Relaxed structures: HfZr2S6

One point defect at a time was put into a sheet of HfZr2S6: S vacancy (next to 1 Hf and 2 Zr); Zr vacancy. The perfect cell has 27 atoms. Its lattice was held, and the atoms relaxed.

A sheet of HfZr2S6, relaxed in PBEsol (GPAW):
27
Lattice="8.202 7.1099 0 -10.2559 3.5552 0 0 0 15.9232" pbc="T T F"
S 1.725 2.176 6.514
S -1.714 3.357 6.511
S -5.142 4.54 6.516
S 4.429 4.54 6.516
S 1.04 5.731 6.514
S -2.399 6.912 6.511
S 7.172 6.912 6.511
S 3.744 8.095 6.516
S 0.356 9.286 6.514
Zr -0.338 1.778 7.957
Zr -3.767 2.961 7.966
Hf -7.18 4.148 7.962
Hf 2.391 4.147 7.962
Zr -1.023 5.333 7.957
Zr -4.451 6.517 7.966
Zr 5.12 6.516 7.966
Hf 1.706 7.702 7.962
Zr -1.708 8.888 7.957
S -2.391 1.383 9.413
S -5.83 2.564 9.409
S -9.219 3.755 9.407
S 0.353 3.755 9.407
S -3.075 4.938 9.413
S -6.515 6.119 9.409
S 3.057 6.119 9.409
S -0.332 7.31 9.407
S -3.76 8.493 9.413

A neutral S vacancy (next to 1 Hf and 2 Zr) in a sheet of HfZr2S6, 27-atom cell, relaxed in PBEsol (GPAW):
26
Lattice="8.202 7.1099 0 -10.2559 3.5552 0 0 0 15.9232" pbc="T T F"
S 7.175 6.912 6.349
S 1.816 2.115 6.518
S -1.827 3.372 6.505
S 4.471 4.444 6.518
S 1.045 5.732 6.492
S -2.498 6.856 6.505
S 3.748 8.199 6.518
S 0.418 9.376 6.518
Zr -0.347 1.779 7.809
Zr 5.133 6.519 7.813
Zr -1.715 8.884 7.809
Hf 2.381 4.158 7.963
Zr -1.014 5.335 7.954
Hf 1.701 7.688 7.963
Zr -3.601 2.782 8.175
Hf -7.422 4.101 8.177
Zr -4.365 6.745 8.175
S -5.815 2.612 9.388
S 0.343 3.719 9.375
S -3.119 4.93 9.406
S -6.483 6.08 9.388
S 3.094 6.126 9.372
S -0.354 7.34 9.375
S -2.294 1.274 9.466
S -9.37 3.726 9.459
S -3.711 8.63 9.466

A neutral Zr vacancy in a sheet of HfZr2S6, 27-atom cell, relaxed in PBEsol (GPAW):
26
Lattice="8.202 7.1099 0 -10.2559 3.5552 0 0 0 15.9232" pbc="T T F"
S 1.653 2.162 6.498
S 0.961 5.798 6.483
S 0.307 9.194 6.483
S -1.795 3.35 6.607
S 4.429 4.378 6.6
S -5.203 4.69 6.6
S -2.296 6.932 6.593
S 7.095 6.888 6.607
S 3.744 8.095 6.654
Hf -7.338 3.97 7.798
Hf 2.178 4.254 7.798
S -5.31 6.351 7.902
Zr -0.376 1.771 8.013
Zr -1.198 5.373 8.086
Hf 1.712 7.704 8.057
Zr -1.855 8.786 8.086
Zr -3.743 2.988 8.166
Zr 5.152 6.501 8.166
S -5.963 2.644 9.426
S 0.407 3.734 9.427
S -9.176 3.794 9.427
S 2.963 5.996 9.426
S -2.377 1.386 9.544
S -3.115 4.874 9.524
S -0.336 7.309 9.5
S -3.821 8.538 9.524
